Relaxed structures: Sb2Te3

One point defect at a time was put into Sb2Te3: Te vacancy (site 3 of 3); Sb vacancy (7-fold site). The perfect cell has 40 atoms. Its lattice was held, and the atoms relaxed.

A neutral Te vacancy (site 3 of 3) in Sb2Te3 (Pnma), 40-atom cell, relaxed in PBE+D3(BJ) (VASP):
39
Lattice="0 -8.4353 0 12.4885 0 0 0 4.2177 12.018" pbc="T T T"
Sb 1.9 -1.054 0.531
Sb 1.848 -5.272 0.58
Te 7.844 -1.054 0.643
Te 11.781 -1.054 1.704
Te 11.722 -5.272 1.762
Sb 6.492 -7.156 1.947
Sb 6.492 -3.388 1.947
Te 2.75 -7.394 2.479
Te 2.75 -3.15 2.479
Te 9.02 -3.19 3.475
Te 9.02 1.081 3.475
Sb 0.198 -3.175 4.02
Sb 0.198 1.066 4.02
Te 5.483 -1.054 4.213
Te 5.489 -5.272 4.335
Sb 8.178 -5.272 5.378
Sb 8.06 -1.054 5.412
Te 1.65 -5.272 5.458
Te 1.605 -1.054 5.547
Sb 4.419 -3.15 6.435
Sb 4.419 1.041 6.435
Te 10.781 -3.202 6.64
Te 10.781 1.093 6.64
Te 7.03 -3.172 7.605
Te 7.03 1.063 7.605
Sb 12.285 -5.272 8.113
Sb 12.125 -1.054 8.096
Te 3.537 -5.272 8.398
Te 3.561 -1.054 8.403
Te 9.752 3.163 9.644
Sb 6.088 -1.054 9.759
Te 9.595 -1.054 9.77
Sb 6.011 3.163 10.02
Te 0.73 -3.146 10.4
Te 0.73 1.037 10.4
Te 4.647 -3.069 11.408
Te 4.647 0.961 11.408
Sb 10.614 -3.206 11.59
Sb 10.614 1.097 11.59

A neutral Sb vacancy (7-fold site) in Sb2Te3 (Pnma), 40-atom cell, relaxed in PBE+D3(BJ) (VASP):
39
Lattice="0 -8.4353 0 12.4885 0 0 0 4.2177 12.018" pbc="T T T"
Te 7.915 -5.272 0.6
Te 7.908 -1.054 0.611
Sb 1.909 -1.054 0.701
Te 12.273 -5.272 1.418
Te 11.716 -1.054 1.712
Sb 6.395 -7.383 2.024
Sb 6.395 -3.161 2.024
Te 2.687 -7.291 2.395
Te 2.687 -3.253 2.395
Te 8.951 -3.17 3.559
Te 8.951 1.061 3.559
Sb 0.186 -3.206 3.99
Sb 0.186 1.098 3.99
Te 5.452 -5.272 4.315
Te 5.438 -1.054 4.294
Te 1.697 -5.272 5.428
Te 1.64 -1.054 5.415
Sb 8.072 -5.272 5.481
Sb 8.07 -1.054 5.479
Sb 4.415 -3.162 6.519
Sb 4.415 1.053 6.519
Te 10.741 -3.182 6.568
Te 10.741 1.073 6.568
Te 7.007 -3.163 7.712
Te 7.007 1.054 7.712
Sb 12.209 -1.054 8.003
Sb 12.23 -5.272 8.179
Te 3.487 -5.272 8.431
Te 3.49 -1.054 8.414
Te 9.724 -1.054 9.626
Te 9.742 3.163 9.701
Sb 6.01 -1.054 10.015
Sb 5.975 3.163 10.062
Te 0.798 -3.143 10.186
Te 0.798 1.034 10.186
Te 4.494 -3.148 11.458
Te 4.494 1.039 11.458
Sb 10.81 -3.073 11.566
Sb 10.81 0.964 11.566
